Relaxed structures: ErP

The amount of Ge in ErP was varied, by putting it in place of one P atom in cells of 32, 16 and 8 atoms. In each cell the atoms and the lattice relaxed.

ErP (Fm-3m), spin-polarized, relaxed in PBE:
{"group": "Fm-3m", "cell": {"a": 5.644}, "sites": [["Er", "4b", 0, 0, 0.5], ["P", "4a", 0, 0, 0]]}

Ge substituting for P in ErP (Fm-3m), 12.5% Ge, spin-polarized, relaxed in PBE (doubtful: the cells may be in different spin or electronic states, so their differences needn't come from the stated change):
{"group": "Fm-3m", "cell": {"a": 11.343}, "sites": [["Er", "8c", 0.25, 0.25, 0.25], ["Er", "24e", 0, 0, 0.2554], ["Ge", "4a", 0, 0, 0], ["P", "4b", 0, 0, 0.5], ["P", "24d", 0, 0.25, 0.25]]}
